Relaxed structures: Ca4Al6O13

In Ca4Al6O13, one O atom in 26 (3-fold site) was replaced by H or As. All runs used one cell of 46 atoms, in which the atoms and the lattice relaxed.

H substituting for O (3-fold site) in Ca4Al6O13 (I-43m), 1 in 26, spin-polarized, relaxed in r2SCAN:
46
Lattice="-0.0014 8.7685 0.0806 8.8685 -0.0014 -0.0014 0.0014 -0.0806 -8.7685" pbc="T T T"
Al 6.653 4.247 -8.653
O 3.195 3.059 -7.92
O 5.651 5.468 -7.887
H 5.025 1.101 -7.587
Ca 7.539 1.231 -7.457
O 7.676 3.485 -7.455
O 1.253 5.104 -7.522
O 3.618 7.454 -7.503
Ca 1.319 7.343 -7.357
Al 0.028 4.339 -6.522
Al 4.331 8.653 -6.491
O 5.766 8.085 -5.718
O 3.195 0.768 -5.629
Ca 3.084 3.062 -5.625
O 8.103 5.605 -5.607
Ca 5.843 5.737 -5.628
O 0.857 3.194 -5.494
O 7.676 1.233 -5.203
O 1.253 7.507 -5.096
Al 2.228 -0.041 -4.383
Al 6.653 0.034 -4.441
Al 0.028 2.166 -4.349
O 4.471 4.38 -4.308
Al 8.846 6.565 -4.339
O 1.253 1.166 -3.583
O 7.547 7.5 -3.608
O 5.651 0.801 -3.22
O 8.103 3.081 -3.083
O 3.261 7.931 -3.127
Ca 5.843 3.06 -2.951
O 0.722 5.641 -3.047
Ca 3.015 5.681 -3.007
Al 4.46 -0.022 -2.22
Al 8.846 4.349 -2.123
Ca 1.319 1.33 -1.345
Ca 7.529 7.359 -1.329
O 3.618 1.185 -1.233
O 1.253 3.592 -1.18
O 7.547 5.08 -1.188
O 5.279 7.595 -1.093
O 3.261 5.561 -0.757
O 5.766 2.97 -0.602
Al 4.331 2.197 -0.035
Al 2.227 4.385 0.04
Al 4.458 6.548 0.059
O 8.827 8.755 0.067

H substituting for O (3-fold site) in Ca4Al6O13 (I-43m), 1 in 26, spin-polarized, relaxed in PBEsol:
46
Lattice="-0.002 8.7596 0.0757 8.8556 -0.002 -0.002 0.002 -0.0757 -8.7596" pbc="T T T"
Al 6.645 4.25 -8.653
O 3.196 3.07 -7.891
O 5.637 5.463 -7.863
H 5.05 1.114 -7.57
Ca 7.535 1.228 -7.456
O 7.664 3.463 -7.455
O 1.242 5.124 -7.523
O 3.59 7.46 -7.508
Ca 1.312 7.346 -7.362
Al 0.024 4.336 -6.518
Al 4.324 8.645 -6.483
O 5.755 8.047 -5.71
O 3.196 0.793 -5.614
Ca 3.084 3.065 -5.619
O 8.066 5.591 -5.594
Ca 5.826 5.721 -5.624
O 0.873 3.191 -5.493
O 7.664 1.229 -5.221
O 1.245 7.508 -5.12
Al 2.223 -0.039 -4.378
Al 6.645 0.031 -4.434
Al 0.024 2.165 -4.348
O 4.464 4.373 -4.311
Al 8.836 6.558 -4.337
O 1.242 1.161 -3.56
O 7.547 7.5 -3.579
O 5.637 0.821 -3.221
O 8.066 3.09 -3.093
O 0.753 5.63 -3.054
O 3.26 7.904 -3.133
Ca 5.826 3.06 -2.962
Ca 3.025 5.67 -3.014
Al 4.453 -0.021 -2.216
Al 8.836 4.347 -2.126
Ca 1.312 1.322 -1.338
Ca 7.524 7.362 -1.322
O 3.59 1.176 -1.224
O 1.245 3.563 -1.176
O 7.547 5.104 -1.184
O 5.293 7.596 -1.088
O 3.26 5.551 -0.78
O 5.755 2.974 -0.637
Al 4.324 2.201 -0.039
Al 2.221 4.382 0.037
Al 4.451 6.543 0.055
O 8.816 8.749 0.066

H substituting for O (3-fold site) in Ca4Al6O13 (I-43m), 1 in 26, spin-polarized, relaxed in r2SCAN+D3(BJ)-ATM:
46
Lattice="0 8.7404 0.0861 8.8436 0 0 0 -0.0861 -8.7404" pbc="T T T"
Al 4.454 6.441 -8.674
Al 6.634 4.217 -8.607
O 3.18 3.042 -7.889
O 5.633 5.436 -7.841
H 4.997 1.089 -7.566
O 1.248 5.094 -7.506
O 3.598 7.418 -7.473
Ca 7.471 1.207 -7.447
O 7.671 3.454 -7.425
Ca 1.303 7.324 -7.327
Al 0.038 4.319 -6.498
Al 4.311 8.622 -6.472
O 5.764 8.076 -5.722
O 3.18 0.766 -5.612
Ca 3.096 3.054 -5.6
O 8.079 5.587 -5.591
Ca 5.827 5.73 -5.59
O 0.879 3.202 -5.453
O 7.671 1.23 -5.2
O 1.255 7.474 -5.072
Al 6.634 0.047 -4.438
Al 0.038 2.157 -4.335
O 4.464 4.372 -4.283
Al 8.814 6.545 -4.321
Al 2.226 8.692 -4.278
O 1.248 1.149 -3.56
O 7.505 7.471 -3.601
O 5.633 0.813 -3.218
O 8.079 3.063 -3.067
O 3.271 7.891 -3.118
O 0.704 5.64 -3.015
Ca 2.995 5.653 -3.001
Ca 5.827 3.064 -2.924
Al 4.454 -0.02 -2.214
Al 8.814 4.333 -2.109
Ca 1.303 1.328 -1.33
Ca 7.521 7.327 -1.327
O 3.598 1.181 -1.236
O 1.255 3.583 -1.181
O 7.505 5.054 -1.184
O 5.282 7.587 -1.067
O 3.271 5.536 -0.763
O 5.764 2.932 -0.578
Al 4.311 2.182 -0.032
Al 2.226 4.376 0.038
O 8.79 8.725 0.071

As substituting for O (3-fold site) in Ca4Al6O13 (I-43m), 1 in 26, spin-polarized, relaxed in r2SCAN:
46
Lattice="-0.0165 8.7916 -0.0771 8.9537 -0.0166 -0.0166 0.0165 0.0771 -8.7916" pbc="T T T"
O 0.313 0.08 -8.788
Al 2.168 4.454 -8.801
Al 4.422 6.627 -8.818
O 3.238 3.263 -8.059
O 5.803 5.805 -8.124
As 5.809 0.89 -7.979
O 7.647 3.729 -7.693
O 1.238 5.165 -7.499
Ca 1.438 7.396 -7.538
O 3.668 7.378 -7.413
Ca 8.392 1.54 -7.329
Al 8.851 4.46 -6.644
Al 4.452 8.592 -6.427
Ca 5.814 5.651 -5.86
O 0.599 3.06 -5.809
Ca 2.958 3.079 -5.79
O 3.238 0.809 -5.605
O 8.098 5.64 -5.605
O 1.156 7.654 -5.285
O 5.569 7.81 -5.322
O 7.647 1.176 -5.14
O 4.404 4.36 -4.508
Al 2.168 0.067 -4.415
Al 8.851 2.224 -4.409
Al 0.019 6.629 -4.398
Al 6.737 8.711 -4.36
O 1.238 1.369 -3.704
O 7.824 7.607 -3.527
O 0.91 5.569 -3.299
Ca 5.814 3.009 -3.218
O 8.098 3.263 -3.229
O 3.082 8.102 -3.219
O 5.803 0.745 -3.064
Ca 3.17 5.817 -3.052
Al 4.422 0.051 -2.242
Al 0.019 4.471 -2.24
Ca 1.438 1.33 -1.473
O 3.668 1.455 -1.491
O 7.824 5.342 -1.262
O 5.04 7.519 -1.349
O 1.156 3.584 -1.214
Ca 7.433 7.619 -1.25
O 5.569 3.546 -1.058
O 3.082 5.65 -0.767
Al 4.452 2.442 -0.276
Al 6.737 4.508 -0.158

As substituting for O (3-fold site) in Ca4Al6O13 (I-43m), 1 in 26, spin-polarized, relaxed in PBEsol:
46
Lattice="-0.0181 8.7759 -0.0776 8.946 -0.0183 -0.0183 0.0181 0.0776 -8.7759" pbc="T T T"
O 0.306 0.085 -8.769
Al 2.174 4.451 -8.787
Al 4.423 6.617 -8.798
O 5.791 5.779 -8.08
As 5.82 0.847 -8.006
O 3.243 3.261 -8.024
O 7.646 3.694 -7.683
O 1.235 5.182 -7.493
Ca 1.424 7.397 -7.523
O 3.636 7.365 -7.402
Ca 8.381 1.534 -7.319
Al 8.847 4.45 -6.636
Al 4.448 8.581 -6.426
O 0.623 3.05 -5.804
Ca 2.968 3.076 -5.778
Ca 5.803 5.637 -5.836
O 3.243 0.829 -5.592
O 8.072 5.623 -5.593
O 1.15 7.646 -5.289
O 5.561 7.782 -5.318
O 7.646 1.17 -5.159
O 4.398 4.353 -4.5
Al 2.174 0.066 -4.403
Al 8.847 2.217 -4.404
Al 0.014 6.62 -4.389
Al 6.728 8.7 -4.361
O 1.235 1.36 -3.672
O 7.816 7.601 -3.505
O 0.919 5.558 -3.295
Ca 5.803 3.017 -3.217
O 8.072 3.26 -3.23
O 3.093 8.057 -3.218
O 5.791 0.773 -3.074
Ca 3.159 5.791 -3.063
Al 4.423 0.056 -2.237
Al 0.014 4.464 -2.233
Ca 1.424 1.331 -1.456
O 3.636 1.452 -1.489
O 7.816 5.348 -1.253
O 5.073 7.524 -1.329
O 1.15 3.564 -1.208
Ca 7.447 7.609 -1.245
O 5.561 3.535 -1.071
O 3.093 5.636 -0.796
Al 4.448 2.427 -0.272
Al 6.728 4.493 -0.154

As substituting for O (3-fold site) in Ca4Al6O13 (I-43m), 1 in 26, spin-polarized, relaxed in r2SCAN+D3(BJ)-ATM:
46
Lattice="-0.0182 8.7647 -0.0764 8.9285 -0.0184 -0.0184 0.0182 0.0764 -8.7647" pbc="T T T"
Al 2.161 4.432 -8.769
Al 4.409 6.603 -8.791
O 5.794 5.793 -8.099
As 5.803 0.878 -7.963
O 3.236 3.252 -8.023
O 7.619 3.708 -7.67
O 1.235 5.145 -7.469
Ca 1.433 7.367 -7.528
O 3.657 7.354 -7.388
Ca 8.38 1.529 -7.312
Al 8.82 4.443 -6.624
Al 4.443 8.568 -6.407
O 0.595 3.049 -5.792
Ca 2.942 3.08 -5.761
Ca 5.791 5.628 -5.842
O 3.236 0.818 -5.589
O 8.067 5.621 -5.586
O 1.149 7.636 -5.282
O 5.548 7.78 -5.297
O 7.619 1.171 -5.133
O 4.39 4.35 -4.492
Al 2.161 0.072 -4.409
Al 8.82 2.217 -4.398
Al 0.024 6.608 -4.385
Al 6.72 8.68 -4.344
O 1.235 1.372 -3.696
O 7.813 7.585 -3.51
O 0.92 5.545 -3.296
Ca 5.791 2.999 -3.213
O 8.067 3.255 -3.22
O 3.063 8.08 -3.208
O 5.794 0.742 -3.048
Ca 3.175 5.802 -3.039
Al 4.409 0.05 -2.238
Al 0.024 4.456 -2.233
Ca 1.433 1.313 -1.474
O 3.657 1.453 -1.487
O 5.021 7.482 -1.359
O 7.813 5.331 -1.256
O 1.149 3.559 -1.205
Ca 7.408 7.599 -1.243
O 5.548 3.544 -1.061
O 3.063 5.633 -0.761
Al 4.443 2.435 -0.273
Al 6.72 4.497 -0.161
O 0.277 8.762 -0.079
